Computed properties of Sc3AlSe3S3 (R3)

Sc3AlSe3S3 was derived from Sc3InS6 (R3) by making a 1 + 1 superlattice of S and Se (0001) planes, then replacing In by Al.

The geometry is from HSE06 (VASP, 450 eV cutoff) under symmetry constraints. Values from r2SCAN (VASP) and the machine-learned potential MACE-MPA-0 follow a separate relaxation.

Computing times, on virtual CPUs of a shared AMD EPYC server
Method | k-points | One run
HSE06 (VASP) | 3×3×3 | 6 min on 16 CPUs
r2SCAN (VASP) | 5×5×5 | 4.3 min on 2 CPUs
mBJ (VASP) | 5×5×5 | 25 min on 1 CPU
MS0 (VASP) | 5×5×5 | 7.5 min on 1 CPU
PBE0 (VASP) | 3×3×3 | 3.3 min on 16 CPUs
MACE-MPA-0 | n/a | under 1 s on 1 CPU
One run is the wall time to compute the 10-atom cell from scratch, at fixed geometry with those k-points, plus any analysis of its bands, orbitals and charges, which differs between methods. Semilocal runs correct the energies, forces and stresses of HSE06 (VASP) for a coarse k-mesh, and a single run's time leaves them out.

The formation energy's elemental references include the S8 molecule. The HSE06 k-mesh is coarse, which can put its gap about 0.05 eV off.

Property | HSE06 | r2SCAN | MACE-MPA-0
Band gap (eV) | 2.12 | 1.55 | n/a
Formation energy (eV/atom) | −1.719 | −1.761 | −1.517
Volume per atom (Å³) | 21.66 | 21.77 | 21.88
Bulk modulus (GPa) | n/a | n/a | 72
Harmonic-mean electron mass (m_e) | n/a | 0.908 | n/a
Harmonic-mean hole mass (m_e) | n/a | 0.49 | n/a

In HSE06 the gap is indirect; the valence edge is mainly Se p. PBE0 typically makes a semiconductor's gap 0.5 eV too wide. The hybrid PBE0 in the program VASP disagrees on the band gap, giving 2.83 eV.

At 0 K, MACE-MPA-0 finds no imaginary vibration in a supercell of 80 atoms.

The crystal is trigonal (R3). Its primitive cell in POSCAR format:
Sc3AlSe3S3
1.0
6.5051 0 0
-3.2525 5.6336 0
0 -3.7557 5.9104
Se S Sc Al
3 3 3 1
Direct
0.9074 0.5013 0.8042
0.3029 0.2103 0.8042
0.5939 0.8969 0.8042
0.7929 0.8691 0.292
0.4229 0.2158 0.292
0.0762 0.4992 0.292
0.0051 0.0102 0.0154
0.1909 0.3818 0.5727
0.4955 0.9911 0.4866
0.6988 0.3975 0.0963